Relaxed structures: Pt5TlSi

One point defect at a time was put into strained Pt5TlSi: Tl vacancy; Pt interstitial. The perfect cell has 28 atoms. Its lattice was held, and the atoms relaxed.

A neutral Tl vacancy in Pt5TlSi (P4/mmm), under +2.25% of biaxial strain in the (001) plane (on the ordered crystal's own axes), 28-atom cell, relaxed in PBEsol (VASP):
{"group": "I4/mmm", "cell": {"a": 8.096, "c": 13.948}, "sites": [["Pt", "8h", 0.2384, 0.2384, 0.5], ["Pt", "16n", 0, 0.2432, 0.3517], ["Pt", "16n", 0, 0.2523, 0.148], ["Si", "8f", 0.25, 0.25, 0.25], ["Tl", "2a", 0, 0, 0], ["Tl", "4c", 0, 0.5, 0]]}

A neutral Pt interstitial in Pt5TlSi (P4/mmm), under +2.25% of biaxial strain in the (001) plane (on the ordered crystal's own axes), 28-atom cell, relaxed in PBEsol (VASP):
{"group": "I4/mmm", "cell": {"a": 8.096, "c": 13.948}, "sites": [["Pt", "2a", 0, 0, 0], ["Pt", "8f", 0.25, 0.25, 0.25], ["Pt", "16n", 0, 0.2431, 0.3984], ["Pt", "16n", 0, 0.2688, 0.1036], ["Si", "8h", 0.2464, 0.2464, 0.5], ["Tl", "4d", 0, 0.5, 0.25], ["Tl", "4e", 0, 0, 0.2445]]}
